Relaxed structures: Ga4AlP5

In Ga4AlP5, a fraction x of the P atoms was replaced by N. Every composition used one cell of 10 atoms with 5 of these sites, and the atoms and the lattice relaxed.

Ga4AlN5 (Imm2), relaxed in PBE (Quantum ESPRESSO):
{"group": "Imm2", "cell": {"a": 3.197, "b": 15.986, "c": 4.517}, "sites": [["Al", "2b", 0, 0.5, 0.0003], ["Ga", "4d", 0, 0.0987, 0], ["Ga", "4d", 0, 0.3009, 0.9999], ["N", "2a", 0, 0, 0.735], ["N", "4d", 0, 0.1999, 0.7524], ["N", "4d", 0, 0.403, 0.7551]]}
